Relaxed structures: Ag3HfF7

A uniaxial stress strained Ag3HfF7 along [100]. Positive strain is tensile. Indices refer to the conventional cell of the ordered crystal (Cm). The atoms and the rest of the lattice relaxed, so that the only stress is the imposed one.

Ag3HfF7 (Cm), -2.4% uniaxial strain along [100], relaxed in r2SCAN (VASP):
{"group": "Cm", "cell": {"a": 7.53, "b": 7.665, "c": 6.186, "beta": 118.65}, "sites": [["Ag", "2a", 0.4848, 0.5, 0.9916], ["Ag", "4b", 0.4811, 0.2856, 0.3824], ["F", "2a", 0.118, 0, 0.7078], ["F", "2a", 0.1436, 0.5, 0.766], ["F", "2a", 0.3529, 0, 0.1563], ["F", "4b", 0.1262, 0.3177, 0.1209], ["F", "4b", 0.3451, 0.2119, 0.6572], ["Hf", "2a", 0.4316, 0, 0.8788]]}

Ag3HfF7 (Cm), -2.4% uniaxial strain along [100], relaxed in PBEsol (GPAW):
{"group": "Cm", "cell": {"a": 7.376, "b": 7.902, "c": 6.243, "beta": 118.83}, "sites": [["Ag", "2a", 0.0029, 0, 0.0216], ["Ag", "4b", 0.4744, 0.3, 0.3774], ["F", "2a", 0.1101, 0, 0.7179], ["F", "2a", 0.166, 0.5, 0.7938], ["F", "2a", 0.3584, 0, 0.1631], ["F", "4b", 0.1204, 0.3136, 0.113], ["F", "4b", 0.3385, 0.1928, 0.6322], ["Hf", "2a", 0.4317, 0, 0.88]]}

Ag3HfF7 (Cm), -1.2% uniaxial strain along [100], relaxed in r2SCAN (VASP):
{"group": "Cm", "cell": {"a": 7.622, "b": 7.6, "c": 6.217, "beta": 119.32}, "sites": [["Ag", "2a", 0.4859, 0.5, 0.9892], ["Ag", "4b", 0.4795, 0.2865, 0.3819], ["F", "2a", 0.1201, 0, 0.7099], ["F", "2a", 0.1445, 0.5, 0.7726], ["F", "2a", 0.3571, 0, 0.157], ["F", "4b", 0.1246, 0.3147, 0.1212], ["F", "4b", 0.3439, 0.2116, 0.6536], ["Hf", "2a", 0.4321, 0, 0.8794]]}

Ag3HfF7 (Cm), -1.2% uniaxial strain along [100], relaxed in PBEsol (GPAW):
{"group": "Cm", "cell": {"a": 7.467, "b": 7.839, "c": 6.241, "beta": 119.27}, "sites": [["Ag", "2a", 0.0016, 0, 0.0161], ["Ag", "4b", 0.4742, 0.2995, 0.3759], ["F", "2a", 0.1122, 0, 0.7162], ["F", "2a", 0.1649, 0.5, 0.7971], ["F", "2a", 0.3583, 0, 0.1619], ["F", "4b", 0.12, 0.3129, 0.1163], ["F", "4b", 0.3392, 0.1947, 0.6329], ["Hf", "2a", 0.4319, 0, 0.8802]]}

Ag3HfF7 (Cm), +1.2% uniaxial strain along [100], relaxed in r2SCAN (VASP):
{"group": "Cm", "cell": {"a": 7.807, "b": 7.471, "c": 6.255, "beta": 120.42}, "sites": [["Ag", "2a", 0.4835, 0.5, 0.9807], ["Ag", "4b", 0.4773, 0.2874, 0.3816], ["F", "2a", 0.1251, 0, 0.7133], ["F", "2a", 0.142, 0.5, 0.7779], ["F", "2a", 0.3656, 0, 0.1594], ["F", "4b", 0.1236, 0.3098, 0.1223], ["F", "4b", 0.342, 0.2137, 0.6509], ["Hf", "2a", 0.4334, 0, 0.8806]]}

Ag3HfF7 (Cm), +1.2% uniaxial strain along [100], relaxed in PBEsol (GPAW):
{"group": "Cm", "cell": {"a": 7.648, "b": 7.677, "c": 6.253, "beta": 120.14}, "sites": [["Ag", "2a", 0.4975, 0.5, 0.0048], ["Ag", "4b", 0.4734, 0.2985, 0.3741], ["F", "2a", 0.1168, 0, 0.7157], ["F", "2a", 0.1607, 0.5, 0.7996], ["F", "2a", 0.3625, 0, 0.1621], ["F", "4b", 0.1204, 0.3096, 0.1203], ["F", "4b", 0.3391, 0.2, 0.6348], ["Hf", "2a", 0.4325, 0, 0.8808]]}

Ag3HfF7 (Cm), +2.4% uniaxial strain along [100], relaxed in r2SCAN (VASP):
{"group": "Cm", "cell": {"a": 7.899, "b": 7.409, "c": 6.269, "beta": 120.9}, "sites": [["Ag", "2a", 0.481, 0.5, 0.9763], ["Ag", "4b", 0.4765, 0.288, 0.3821], ["F", "2a", 0.1279, 0, 0.7157], ["F", "2a", 0.1396, 0.5, 0.7781], ["F", "2a", 0.3709, 0, 0.1615], ["F", "4b", 0.1237, 0.3074, 0.1223], ["F", "4b", 0.3409, 0.2152, 0.6501], ["Hf", "2a", 0.4342, 0, 0.8812]]}

Ag3HfF7 (Cm), +2.4% uniaxial strain along [100], relaxed in PBEsol (GPAW):
{"group": "Cm", "cell": {"a": 7.738, "b": 7.574, "c": 6.262, "beta": 120.56}, "sites": [["Ag", "2a", 0.4932, 0.5, 0.9994], ["Ag", "4b", 0.4731, 0.2981, 0.3751], ["F", "2a", 0.1199, 0, 0.7198], ["F", "2a", 0.1557, 0.5, 0.7959], ["F", "2a", 0.3699, 0, 0.166], ["F", "4b", 0.1218, 0.3064, 0.1194], ["F", "4b", 0.337, 0.203, 0.635], ["Hf", "2a", 0.4331, 0, 0.8814]]}

Ag3HfF7 (Cm), +2.4% uniaxial strain along [100], other dimensions held, relaxed in r2SCAN (VASP):
{"group": "Cm", "cell": {"a": 7.9, "b": 7.535, "c": 6.273, "beta": 120.45}, "sites": [["Ag", "2a", 0.4851, 0.5, 0.9754], ["Ag", "4b", 0.4756, 0.287, 0.3796], ["F", "2a", 0.1271, 0, 0.7074], ["F", "2a", 0.147, 0.5, 0.7901], ["F", "2a", 0.3612, 0, 0.1545], ["F", "4b", 0.1193, 0.3104, 0.1255], ["F", "4b", 0.3456, 0.2114, 0.6513], ["Hf", "2a", 0.434, 0, 0.8813]]}

Ag3HfF7 (Cm), +2.4% uniaxial strain along [100], other dimensions held, relaxed in PBEsol (GPAW):
{"group": "Cm", "cell": {"a": 7.739, "b": 7.765, "c": 6.281, "beta": 120.29}, "sites": [["Ag", "2a", 0.0005, 0, 0.0021], ["Ag", "4b", 0.4711, 0.3001, 0.3701], ["F", "2a", 0.118, 0, 0.7082], ["F", "2a", 0.1681, 0.5, 0.8172], ["F", "2a", 0.3553, 0, 0.1541], ["F", "4b", 0.1151, 0.3109, 0.1246], ["F", "4b", 0.3442, 0.1964, 0.6347], ["Hf", "2a", 0.4329, 0, 0.8811]]}
